Relaxed structures: Cs2AgSbBr6

The Ag and Sb atoms of Cs2AgSbBr6 were arranged in different patterns on the sites that they share. All patterns used one cell of 20 atoms with 4 of these sites, and the atoms and the lattice relaxed.

Cs2AgSbBr6 (I4/mmm), relaxed in PBEsol (VASP):
{"group": "I4/mmm", "cell": {"a": 7.836, "c": 11.076}, "sites": [["Ag", "2b", 0, 0, 0.5], ["Br", "4e", 0, 0, 0.2515], ["Br", "8h", 0.2486, 0.2486, 0.5], ["Cs", "4d", 0, 0.5, 0.25], ["Sb", "2a", 0, 0, 0]]}

Cs2AgSbBr6 (P4/mmm), P4/mmm order with 67% unlike pairs, relaxed in PBEsol (VASP):
{"group": "P4/mmm", "cell": {"a": 7.858, "c": 5.526}, "sites": [["Ag", "1a", 0, 0, 0], ["Br", "1b", 0, 0, 0.5], ["Br", "1d", 0.5, 0.5, 0.5], ["Br", "4j", 0.2512, 0.2512, 0], ["Cs", "2e", 0, 0.5, 0.5], ["Sb", "1c", 0.5, 0.5, 0]]}

Cs2AgSbBr6 (P4/mmm), P4/mmm order with 33% unlike pairs, relaxed in PBEsol (VASP):
{"group": "P4/mmm", "cell": {"a": 5.521, "c": 11.327}, "sites": [["Ag", "1d", 0.5, 0.5, 0.5], ["Br", "2e", 0, 0.5, 0.5], ["Br", "2f", 0, 0.5, 0], ["Br", "2h", 0.5, 0.5, 0.2436], ["Cs", "2g", 0, 0, 0.288], ["Sb", "1c", 0.5, 0.5, 0]]}
